Relaxed structures: In5Ga2PSb6

The amount of Sn in In5Ga2PSb6 was varied, by putting it in place of one In atom (site 4 of 5) in cells of 42 and 14 atoms. In each cell the atoms and the lattice relaxed.

In5Ga2PSb6 (R3m), relaxed in r2SCAN (VASP):
{"group": "R3m", "cell": {"a": 4.489, "c": 77.13}, "sites": [["Ga", "3a", 0, 0, 0.5686], ["Ga", "3a", 0, 0, 0.8567], ["In", "3a", 0, 0, 0.1424], ["In", "3a", 0, 0, 0.2831], ["In", "3a", 0, 0, 0.4333], ["In", "3a", 0, 0, 0.7166], ["In", "3a", 0, 0, 0.9998], ["P", "3a", 0, 0, 0.4665], ["Sb", "3a", 0, 0, 0.0365], ["Sb", "3a", 0, 0, 0.1793], ["Sb", "3a", 0, 0, 0.3198], ["Sb", "3a", 0, 0, 0.6031], ["Sb", "3a", 0, 0, 0.7531], ["Sb", "3a", 0, 0, 0.8913]]}

In5Ga2PSb6 (R3m), relaxed in r2SCAN-L (VASP):
{"group": "R3m", "cell": {"a": 4.495, "c": 77.236}, "sites": [["Ga", "3a", 0, 0, 0.5685], ["Ga", "3a", 0, 0, 0.8567], ["In", "3a", 0, 0, 0.1424], ["In", "3a", 0, 0, 0.283], ["In", "3a", 0, 0, 0.4334], ["In", "3a", 0, 0, 0.7166], ["In", "3a", 0, 0, 0.9998], ["P", "3a", 0, 0, 0.4666], ["Sb", "3a", 0, 0, 0.0364], ["Sb", "3a", 0, 0, 0.1794], ["Sb", "3a", 0, 0, 0.3197], ["Sb", "3a", 0, 0, 0.603], ["Sb", "3a", 0, 0, 0.7532], ["Sb", "3a", 0, 0, 0.8913]]}

In5Ga2PSb6 (R3m), relaxed in B3LYP (our DFT code):
{"group": "R3m", "cell": {"a": 4.563, "c": 78.216}, "sites": [["Ga", "3a", 0, 0, 0.5692], ["Ga", "3a", 0, 0, 0.8568], ["In", "3a", 0, 0, 0.1423], ["In", "3a", 0, 0, 0.2834], ["In", "3a", 0, 0, 0.4325], ["In", "3a", 0, 0, 0.7162], ["In", "3a", 0, 0, 0.9998], ["P", "3a", 0, 0, 0.4658], ["Sb", "3a", 0, 0, 0.0365], ["Sb", "3a", 0, 0, 0.1793], ["Sb", "3a", 0, 0, 0.3201], ["Sb", "3a", 0, 0, 0.6038], ["Sb", "3a", 0, 0, 0.7529], ["Sb", "3a", 0, 0, 0.8915]]}

In5Ga2PSb6 (R3m), relaxed in HSE06 (our DFT code):
{"group": "R3m", "cell": {"a": 4.477, "c": 76.981}, "sites": [["Ga", "3a", 0, 0, 0.569], ["Ga", "3a", 0, 0, 0.8568], ["In", "3a", 0, 0, 0.1424], ["In", "3a", 0, 0, 0.2833], ["In", "3a", 0, 0, 0.4328], ["In", "3a", 0, 0, 0.7163], ["In", "3a", 0, 0, 0.9998], ["P", "3a", 0, 0, 0.4661], ["Sb", "3a", 0, 0, 0.0364], ["Sb", "3a", 0, 0, 0.1793], ["Sb", "3a", 0, 0, 0.3199], ["Sb", "3a", 0, 0, 0.6034], ["Sb", "3a", 0, 0, 0.7529], ["Sb", "3a", 0, 0, 0.8914]]}

In5Ga2PSb6 (R3m), relaxed in LDA (CP2K):
{"group": "R3m", "cell": {"a": 4.429, "c": 75.995}, "sites": [["Ga", "3a", 0, 0, 0.1435], ["Ga", "3a", 0, 0, 0.4316], ["In", "3a", 0, 0, 0.0002], ["In", "3a", 0, 0, 0.2833], ["In", "3a", 0, 0, 0.5666], ["In", "3a", 0, 0, 0.717], ["In", "3a", 0, 0, 0.8575], ["P", "3a", 0, 0, 0.5333], ["Sb", "3a", 0, 0, 0.1088], ["Sb", "3a", 0, 0, 0.2468], ["Sb", "3a", 0, 0, 0.397], ["Sb", "3a", 0, 0, 0.6803], ["Sb", "3a", 0, 0, 0.8206], ["Sb", "3a", 0, 0, 0.9635]]}

Sn substituting for In (site 4 of 5) in In5Ga2PSb6 (R3m), 6.67% Sn, relaxed in PBEsol (our DFT code):
42
Lattice="-6.7248 -3.8826 0.0017 6.7295 -3.8907 -0.0009 2.2366 1.2913 25.4661" pbc="T T T"
In -2.239 -3.885 0.028
In 2.243 -3.888 0.03
In 0 -0.001 0.03
Sb -4.482 -2.588 1.045
Sb 0.003 -2.59 1.048
Sb 4.488 -2.593 1.043
In -4.483 -2.589 3.858
In 0.001 -2.591 3.863
In 4.486 -2.594 3.856
Sb 0.005 -5.184 4.873
Sb 4.487 -5.183 4.872
Sb 2.246 -1.295 4.873
Ga 0.003 -5.186 7.525
Ga 4.484 -5.183 7.524
Ga 2.246 -1.295 7.525
Sb -2.232 -3.881 8.293
Sb 2.239 -3.883 8.291
Sb 0.001 -0.008 8.291
Ga -2.253 -3.893 10.948
Ga 2.259 -3.897 10.946
Ga 6.729 -3.874 10.945
Sb -4.483 -2.588 11.73
Sb 0.004 -2.589 11.718
Sb 4.487 -2.594 11.729
In -4.494 -2.594 14.546
In 4.476 -2.6 14.545
Sn -0.006 -2.595 14.583
P -0.001 -5.209 15.28
P 4.463 -5.175 15.279
P 2.254 -1.29 15.279
In -0.001 -5.181 17.839
In -2.243 -1.299 17.839
In 2.233 -1.303 17.839
Sb -2.247 -3.889 18.852
Sb 2.244 -3.892 18.852
Sb 6.725 -3.889 18.852
In -2.248 -3.89 21.666
In 2.24 -3.892 21.667
In 6.723 -3.893 21.666
Sb -4.487 -2.591 22.683
Sb -0.004 -2.594 22.679
Sb 4.482 -2.596 22.682

Sn substituting for In (site 4 of 5) in In5Ga2PSb6 (R3m), 6.67% Sn, relaxed in r2SCAN (VASP):
42
Lattice="-6.7655 -3.9061 0.0012 6.7671 -3.9089 -0.0006 2.2517 1.3 25.594" pbc="T T T"
In -2.254 -3.907 0.031
In 2.255 -3.907 0.034
In 0 -0.001 0.034
Sb -4.51 -2.604 1.049
Sb 4.512 -2.605 1.048
Sb 0 -2.605 1.051
In -4.508 -2.603 3.879
In 0.002 -2.604 3.884
In 4.513 -2.605 3.878
Sb 0.003 -5.211 4.895
Sb 4.512 -5.209 4.895
Sb 2.259 -1.301 4.895
Ga -0.002 -5.214 7.559
Ga 4.507 -5.211 7.558
Ga 2.255 -1.303 7.558
Sb -2.251 -3.905 8.334
Sb 2.248 -3.905 8.332
Sb -0.002 -0.008 8.332
Ga -2.268 -3.915 10.997
Ga 2.271 -3.916 10.995
Ga 6.768 -3.892 10.994
Sb -4.51 -2.603 11.784
Sb 0.002 -2.604 11.778
Sb 4.512 -2.606 11.783
In -4.516 -2.607 14.61
In 4.506 -2.609 14.609
Sn -0.003 -2.607 14.653
P -0.001 -5.229 15.362
P 4.495 -5.203 15.361
P 2.265 -1.297 15.36
In -0.002 -5.206 17.935
In -2.253 -1.306 17.935
In 2.247 -1.308 17.934
Sb -2.261 -3.911 18.947
Sb 2.257 -3.912 18.947
Sb 6.764 -3.906 18.947
In -2.261 -3.91 21.78
In 2.253 -3.911 21.78
In 6.763 -3.91 21.779
Sb -4.514 -2.606 22.797
Sb -0.004 -2.607 22.791
Sb 4.508 -2.608 22.796

Sn substituting for In (site 4 of 5) in In5Ga2PSb6 (R3m), 6.67% Sn, relaxed in HSE06 (our DFT code):
42
Lattice="-6.758 -3.9017 0.0001 6.757 -3.9001 -0.0001 2.2522 1.3003 25.6116" pbc="T T T"
In -2.252 -3.9 0.012
In 2.252 -3.9 0.019
In 0 -0.001 0.019
Sb -4.504 -2.602 1.025
Sb -0.002 -2.601 1.029
Sb 4.505 -2.599 1.025
In -4.505 -2.602 3.851
In -0.002 -2.602 3.856
In 4.504 -2.6 3.851
Sb -0.001 -5.204 4.865
Sb 4.501 -5.2 4.865
Sb 2.252 -1.3 4.865
Ga 0.001 -5.204 7.526
Ga 4.503 -5.198 7.526
Ga 2.256 -1.298 7.526
Sb -2.247 -3.898 8.356
Sb 2.248 -3.897 8.356
Sb 0.001 -0.005 8.356
Ga -2.271 -3.912 11.028
Ga 2.27 -3.911 11.028
Ga 6.757 -3.879 11.028
Sb -4.506 -2.602 11.835
Sb -0.001 -2.601 11.82
Sb 4.504 -2.6 11.835
In -4.505 -2.601 14.67
Sn 0 -2.6 14.686
In 4.505 -2.6 14.67
P -0.001 -5.19 15.385
P -2.243 -1.306 15.385
P 2.242 -1.306 15.386
In -0.001 -5.186 17.955
In -2.24 -1.309 17.955
In 2.238 -1.308 17.956
Sb -2.264 -3.907 18.963
Sb 2.261 -3.907 18.963
Sb 6.756 -3.889 18.963
In -2.256 -3.903 21.792
In 2.254 -3.903 21.792
In 6.756 -3.897 21.792
Sb -4.506 -2.602 22.803
Sb -0.001 -2.601 22.793
Sb 4.503 -2.6 22.803

Sn substituting for In (site 4 of 5) in In5Ga2PSb6 (R3m), 6.67% Sn, relaxed in LDA (CP2K):
42
Lattice="-6.6694 -3.8506 0.0018 6.6735 -3.8577 -0.0009 2.2181 1.2806 25.2432" pbc="T T T"
In -2.222 -3.853 0.028
In 2.224 -3.855 0.033
In -0.001 -0.002 0.033
Sb -4.445 -2.567 1.034
Sb 0.001 -2.57 1.038
Sb 4.449 -2.571 1.033
In -4.447 -2.568 3.824
In 0 -2.57 3.83
In 4.448 -2.572 3.822
Sb 0.004 -5.141 4.829
Sb 4.449 -5.139 4.828
Sb 2.227 -1.284 4.829
Ga 0.004 -5.142 7.458
Ga 4.448 -5.138 7.457
Ga 2.23 -1.283 7.458
Sb -2.212 -3.847 8.221
Sb 2.22 -3.85 8.219
Sb 0.002 -0.008 8.219
Ga 2.238 -3.864 10.849
Ga 6.672 -3.843 10.848
Ga -2.234 -3.86 10.852
Sb -4.447 -2.568 11.623
Sb 0.003 -2.568 11.622
Sb 4.448 -2.572 11.622
In -4.456 -2.573 14.41
Sn -0.005 -2.573 14.447
In 4.439 -2.577 14.408
P 0 -5.156 15.144
P 4.434 -5.135 15.144
P 2.228 -1.284 15.144
In -0.001 -5.133 17.689
In -2.22 -1.29 17.689
In 2.211 -1.294 17.689
Sb -2.231 -3.858 18.688
Sb 2.228 -3.861 18.689
Sb 6.669 -3.853 18.688
In -2.23 -3.858 21.48
In 2.222 -3.86 21.48
In 6.667 -3.859 21.48
Sb -4.451 -2.57 22.487
Sb -0.004 -2.573 22.479
Sb 4.444 -2.574 22.485

Sn substituting for In (site 4 of 5) in In5Ga2PSb6 (R3m), 20% Sn, spin-polarized, relaxed in PBEsol (our DFT code):
14
Lattice="2.2603 3.9149 0 -2.2603 3.9149 0 0 -2.6099 25.1948" pbc="T T T"
In 0 0 0.014
Sb 0 5.22 1.006
In 0 5.22 3.821
Sb 0 2.61 4.813
Ga 0 2.61 7.465
Sb 0 0 8.24
Ga 0 0 10.897
Sb 0 5.22 11.669
Sn 0 5.22 14.524
P 0 2.61 15.038
In 0 2.61 17.602
Sb 0 0 18.585
In 0 0 21.401
Sb 0 5.22 22.392

Sn substituting for In (site 4 of 5) in In5Ga2PSb6 (R3m), 20% Sn, spin-polarized, relaxed in r2SCAN (VASP):
14
Lattice="2.2725 3.9361 0 -2.2725 3.9361 0 0 -2.6241 25.346" pbc="T T T"
In 0 0 0.014
Sb 0 5.248 1.012
In 0 5.248 3.843
Sb 0 2.624 4.839
Ga 0 2.624 7.502
Sb 0 0 8.289
Ga 0 0 10.957
Sb 0 5.248 11.742
Sn 0 5.248 14.609
P 0 2.624 15.135
In 0 2.624 17.711
Sb 0 0 18.7
In 0 0 21.532
Sb 0 5.248 22.528

Sn substituting for In (site 4 of 5) in In5Ga2PSb6 (R3m), 20% Sn, spin-polarized, relaxed in LDA (CP2K):
14
Lattice="2.2403 3.8803 0 -2.2403 3.8803 0 0 -2.5869 24.9679" pbc="T T T"
In 0 0 0.013
Sb 0 5.174 0.997
In 0 5.174 3.788
Sb 0 2.587 4.771
Ga 0 2.587 7.4
Sb 0 0 8.173
Ga 0 0 10.806
Sb 0 5.174 11.57
Sn 0 5.174 14.382
P 0 2.587 14.894
In 0 2.587 17.442
Sb 0 0 18.415
In 0 0 21.207
Sb 0 5.174 22.19
